Trigonal LaScS2 from first principles

LaScS2 was modelled from LaYS2 (R3m) by replacing Y by Sc.

How was it computed?
We optimised the atoms and lattice with plane-wave r2SCAN in our DFT code, keeping the symmetry. For comparison we relaxed it with PBEsol (our DFT code).

Computing times, on virtual CPUs of a shared AMD EPYC server
Method | k-points | One run
r2SCAN (our DFT code) | 11×11×11 | 78 s on 1 CPU
PBEsol (our DFT code) | 11×11×11 | 38 s on 1 CPU
rSCAN (GPAW) | 11×11×11 | not given
HSE06 (our DFT code) | 9×9×9 | 41 s on 6 CPUs
One run is the wall time to compute the 4-atom cell from scratch, at fixed geometry with those k-points, plus any analysis of its bands, orbitals and charges, which differs between methods.

The formation energy's elemental references include the S8 molecule. The plasma energy is the unscreened one, from the bands' slopes on the Fermi surface, which was sampled on a fine grid of its own, and not on the k-mesh. It is not the plasmon's energy, which is shifted by transitions between bands. Among metals that have been measured, Drude fits to optical data mostly come within 10% of such values for simple and noble metals. They are up to about 40% lower for transition metals and their compounds, and lower still for strongly correlated ones. The mean over directions is a root mean square. The resistivity is only the part that phonons cause in a perfect, ordered crystal, by the Boltzmann equation with harmonic phonons and no thermal expansion. In tests, half of 74 compounds measured 1.1 to 2 times r2SCAN's value, or 1.2 to 2.1 times PBEsol's, in part from their defects. A quarter measured more, carbides often several times as much, and a few about a third less than was computed. The mean over directions is the inverse of the mean conductivity, and is near a polycrystal's value.

Where are the atoms?
The crystal is trigonal (R3m). Its primitive cell in JSON:
{"lattice_angstrom": [[1.9144, 3.3159, 0.0], [-1.9144, 3.3159, 0.0], [0.0, -2.2106, 6.8311]], "species": ["S", "S", "Sc", "La"], "fractional": [[0.4245, 0.4245, 0.2735], [0.2323, 0.2323, 0.6968], [0.8229, 0.8229, 0.4688], [0.9991, 0.9991, 0.9974]]}

What does the calculation predict?
Property | r2SCAN | PBEsol
Formation energy (eV/atom) | −2.221 | −2.056
Volume per atom (Å³) | 21.68 | 20.76
Resistivity from phonons at 300 K (mean over directions), in μΩ cm | 32.0 | 24.5
Drude plasma energy (mean over directions), in eV | 2.45 | 2.78

It has no band gap in r2SCAN, and the states at the Fermi level are mainly Sc d and La d. It has none in HSE06 either.

What is known of its stability?
At 0 K, r2SCAN finds no imaginary vibration in a supercell of 256 atoms.